Relaxed structures: AlVTe4

In a sheet of AlVTe4, every Te atom was replaced by S or Se. Each began in the structure of AlVTe4, and the atoms and the in-plane lattice relaxed within its symmetry.

A sheet of AlVS4, unstable to distortion according to a learned potential, relaxed in PBEsol (GPAW):
12
Lattice="5.8431 3.1956 0 0 6.3911 0 0 0 16.0361" pbc="T T F"
S 1.949 3.196 6.629
S 4.955 4.793 6.599
S 1.949 6.391 6.629
S 4.955 7.989 6.599
V 0.058 3.196 8.018
Al 2.98 4.793 8.018
V 0.058 6.391 8.018
Al 2.98 7.989 8.018
S 1.004 1.598 9.437
S 4.01 3.196 9.408
S 1.004 4.793 9.437
S 4.01 6.391 9.408

A sheet of AlVSe4, unstable to distortion according to a learned potential, relaxed in PBEsol (GPAW):
12
Lattice="6.0983 3.3323 0 0 6.6645 0 0 0 16.2155" pbc="T T F"
Se 2.017 3.332 6.595
Se 5.167 4.998 6.575
Se 2.017 6.665 6.595
Se 5.167 8.331 6.575
V 0.061 3.332 8.108
Al 3.11 4.998 8.108
V 0.061 6.665 8.108
Al 3.11 8.331 8.108
Se 1.052 1.666 9.641
Se 4.202 3.332 9.62
Se 1.052 4.998 9.641
Se 4.202 6.665 9.62
